Relaxed structures: Sc5Pt4Zn

Films of Sc5Pt4Zn were cut with (110) or (101) faces. Each has the bulk's composition, and bare surfaces. Indices refer to the conventional cell of the ordered crystal (P4/mmm). On the cubic axes of the simpler crystal in which Zn and Pt aren't told apart, (110) is of the type {110} and (101) is of the type {510}. The in-plane lattice was held at the bulk's, and all atoms relaxed.

Sc5Pt4Zn (P4/mmm), relaxed in r2SCAN+rVV10:
{"group": "P4/mmm", "cell": {"a": 3.347, "c": 15.725}, "sites": [["Pt", "2h", 0.5, 0.5, 0.0984], ["Pt", "2h", 0.5, 0.5, 0.2976], ["Sc", "1a", 0, 0, 0], ["Sc", "2g", 0, 0, 0.1982], ["Sc", "2g", 0, 0, 0.3962], ["Zn", "1d", 0.5, 0.5, 0.5]]}

The (110) surface of Sc5Pt4Zn (P4/mmm), 9.4 Å film, relaxed in r2SCAN:
40
Lattice="15.7885 0 0 0 4.7492 0 0 0 20.0661" pbc="T T F"
Zn 7.894 0 6.48
Sc 0 2.375 6.456
Sc 3.136 2.375 6.473
Sc 6.246 2.375 6.451
Sc 9.542 2.375 6.451
Sc 12.652 2.375 6.473
Pt 1.566 0 6.7
Pt 4.745 0 6.707
Pt 11.043 0 6.707
Pt 14.222 0 6.7
Pt 1.566 2.375 8.782
Pt 4.73 2.375 8.791
Zn 7.894 2.375 8.808
Pt 11.058 2.375 8.791
Pt 14.222 2.375 8.782
Sc 0 0 8.87
Sc 3.145 0 8.872
Sc 6.285 0 8.859
Sc 9.504 0 8.859
Sc 12.644 0 8.872
Sc 0 2.375 11.196
Sc 3.145 2.375 11.194
Sc 6.285 2.375 11.207
Sc 9.504 2.375 11.207
Sc 12.644 2.375 11.194
Pt 1.566 0 11.284
Pt 4.73 0 11.275
Zn 7.894 0 11.258
Pt 11.058 0 11.275
Pt 14.222 0 11.284
Pt 1.566 2.375 13.367
Pt 4.745 2.375 13.359
Pt 11.043 2.375 13.359
Pt 14.222 2.375 13.367
Sc 0 0 13.61
Sc 3.136 0 13.593
Sc 6.246 0 13.615
Sc 9.542 0 13.615
Sc 12.652 0 13.593
Zn 7.894 2.375 13.586

The (110) surface of Sc5Pt4Zn (P4/mmm), 9.4 Å film, relaxed in PBEsol:
40
Lattice="15.6312 0 0 0 4.7175 0 0 0 20.0661" pbc="T T F"
Zn 7.816 0 6.535
Sc 0 2.359 6.461
Sc 3.104 2.359 6.481
Sc 6.183 2.359 6.471
Sc 9.448 2.359 6.471
Sc 12.527 2.359 6.481
Pt 1.548 0 6.719
Pt 4.691 0 6.734
Pt 10.94 0 6.734
Pt 14.083 0 6.719
Pt 1.547 2.359 8.767
Pt 4.673 2.359 8.783
Zn 7.816 2.359 8.804
Pt 10.958 2.359 8.783
Pt 14.084 2.359 8.767
Sc 0 0 8.887
Sc 3.109 0 8.89
Sc 6.225 0 8.879
Sc 9.406 0 8.879
Sc 12.522 0 8.89
Sc 0 2.359 11.18
Sc 3.109 2.359 11.176
Sc 6.225 2.359 11.187
Sc 9.406 2.359 11.187
Sc 12.522 2.359 11.176
Pt 1.547 0 11.299
Pt 4.673 0 11.283
Zn 7.816 0 11.262
Pt 10.958 0 11.283
Pt 14.084 0 11.299
Pt 1.548 2.359 13.347
Pt 4.691 2.359 13.333
Pt 10.94 2.359 13.333
Pt 14.083 2.359 13.347
Zn 7.816 2.359 13.531
Sc 0 0 13.605
Sc 3.104 0 13.585
Sc 6.183 0 13.595
Sc 9.448 0 13.595
Sc 12.527 0 13.585

The (110) surface of Sc5Pt4Zn (P4/mmm), 9.4 Å film, relaxed in r2SCAN+rVV10:
40
Lattice="15.7287 0 0 0 4.7326 0 0 0 20.0661" pbc="T T F"
Zn 7.864 0 6.505
Sc 0 2.366 6.454
Sc 3.124 2.366 6.469
Sc 6.222 2.366 6.451
Sc 9.507 2.366 6.451
Sc 12.605 2.366 6.469
Pt 1.559 0 6.708
Pt 4.722 0 6.719
Pt 11.007 0 6.719
Pt 14.169 0 6.708
Pt 1.558 2.366 8.784
Pt 4.706 2.366 8.791
Zn 7.864 2.366 8.802
Pt 11.023 2.366 8.791
Pt 14.171 2.366 8.784
Sc 0 0 8.877
Sc 3.131 0 8.88
Sc 6.262 0 8.87
Sc 9.466 0 8.87
Sc 12.597 0 8.88
Sc 0 2.366 11.189
Sc 3.131 2.366 11.186
Sc 6.262 2.366 11.196
Sc 9.466 2.366 11.196
Sc 12.597 2.366 11.186
Pt 1.558 0 11.282
Pt 4.706 0 11.275
Zn 7.864 0 11.264
Pt 11.023 0 11.275
Pt 14.171 0 11.282
Pt 4.722 2.366 13.347
Pt 11.007 2.366 13.347
Pt 1.559 2.366 13.359
Pt 14.169 2.366 13.359
Sc 0 0 13.612
Sc 3.124 0 13.597
Sc 6.222 0 13.616
Sc 9.507 0 13.616
Sc 12.605 0 13.597
Zn 7.864 2.366 13.561

The (101) surface of Sc5Pt4Zn (P4/mmm), 13.0 Å film, relaxed in r2SCAN:
40
Lattice="16.1417 0 0 0 3.3582 0 0 0 25.391" pbc="T T F"
Sc 9.097 0 6.654
Pt 1.262 1.679 6.711
Sc 12.326 0 7.269
Pt 4.36 1.679 7.385
Zn 7.033 1.679 7.531
Sc 15.568 0 7.755
Pt 10.459 1.679 8.308
Sc 2.43 0 8.417
Pt 13.624 1.679 8.954
Sc 5.39 0 9.143
Sc 8.542 0 9.715
Pt 0.491 1.679 9.804
Sc 11.676 0 10.387
Pt 3.503 1.679 10.517
Sc 14.76 0 11.03
Zn 6.638 1.679 11.127
Pt 9.791 1.679 11.6
Sc 1.649 0 11.758
Pt 12.903 1.679 12.295
Sc 4.7 0 12.391
Sc 7.956 0 12.999
Pt 15.895 1.679 13.096
Sc 11.007 0 13.632
Pt 2.865 1.679 13.791
Zn 6.018 1.679 14.264
Sc 14.038 0 14.361
Pt 9.153 1.679 14.874
Sc 0.98 0 15.004
Pt 12.165 1.679 15.587
Sc 4.115 0 15.676
Sc 7.266 0 16.248
Pt 15.174 1.679 16.437
Sc 10.226 0 16.974
Pt 2.197 1.679 17.083
Sc 13.229 0 17.636
Zn 5.623 1.679 17.859
Pt 8.296 1.679 18.005
Sc 0.33 0 18.122
Sc 3.559 0 18.736
Pt 11.394 1.679 18.68

The (101) surface of Sc5Pt4Zn (P4/mmm), 13.0 Å film, relaxed in PBEsol:
40
Lattice="15.9832 0 0 0 3.3358 0 0 0 25.391" pbc="T T F"
Sc 9.031 0 6.696
Pt 1.278 1.668 6.758
Sc 12.219 0 7.287
Pt 4.305 1.668 7.429
Zn 6.97 1.668 7.593
Sc 15.417 0 7.76
Pt 10.375 1.668 8.347
Sc 2.406 0 8.465
Pt 13.493 1.668 8.987
Sc 5.341 0 9.173
Sc 8.466 0 9.729
Pt 0.477 1.668 9.805
Sc 11.569 0 10.396
Pt 3.471 1.668 10.536
Sc 14.616 0 11.036
Zn 6.581 1.668 11.132
Pt 9.704 1.668 11.621
Sc 1.628 0 11.767
Pt 12.778 1.668 12.304
Sc 4.661 0 12.397
Sc 7.871 0 12.994
Pt 15.737 1.668 13.087
Sc 10.904 0 13.623
Pt 2.828 1.668 13.77
Zn 5.951 1.668 14.259
Sc 13.899 0 14.355
Pt 9.061 1.668 14.855
Sc 0.963 0 14.995
Pt 12.055 1.668 15.586
Sc 4.066 0 15.662
Sc 7.191 0 16.218
Pt 15.022 1.668 16.404
Sc 10.126 0 16.926
Pt 2.157 1.668 17.044
Sc 13.098 0 17.631
Zn 5.562 1.668 17.798
Pt 8.227 1.668 17.962
Sc 0.313 0 18.104
Pt 11.253 1.668 18.633
Sc 3.501 0 18.695

The (101) surface of Sc5Pt4Zn (P4/mmm), 13.0 Å film, relaxed in r2SCAN+rVV10:
40
Lattice="16.0808 0 0 0 3.3464 0 0 0 25.391" pbc="T T F"
Sc 9.066 0 6.671
Pt 1.276 1.673 6.73
Sc 12.284 0 7.272
Pt 4.335 1.673 7.397
Zn 7.001 1.673 7.541
Sc 15.512 0 7.755
Pt 10.433 1.673 8.34
Sc 2.421 0 8.443
Pt 13.575 1.673 8.968
Sc 5.372 0 9.153
Sc 8.508 0 9.721
Pt 0.485 1.673 9.809
Sc 11.637 0 10.39
Pt 3.489 1.673 10.529
Sc 14.705 0 11.032
Zn 6.61 1.673 11.131
Pt 9.759 1.673 11.605
Sc 1.64 0 11.766
Pt 12.856 1.673 12.299
Sc 4.685 0 12.397
Sc 7.923 0 12.994
Pt 15.834 1.673 13.092
Sc 10.968 0 13.625
Pt 2.85 1.673 13.786
Zn 5.998 1.673 14.26
Sc 13.984 0 14.358
Pt 9.12 1.673 14.862
Sc 0.972 0 15.001
Pt 12.124 1.673 15.582
Sc 4.101 0 15.67
Sc 7.237 0 16.238
Pt 15.114 1.673 16.423
Sc 10.187 0 16.948
Pt 2.176 1.673 17.051
Sc 13.177 0 17.636
Zn 5.607 1.673 17.85
Pt 8.273 1.673 17.994
Sc 0.324 0 18.119
Sc 3.542 0 18.72
Pt 11.332 1.673 18.661
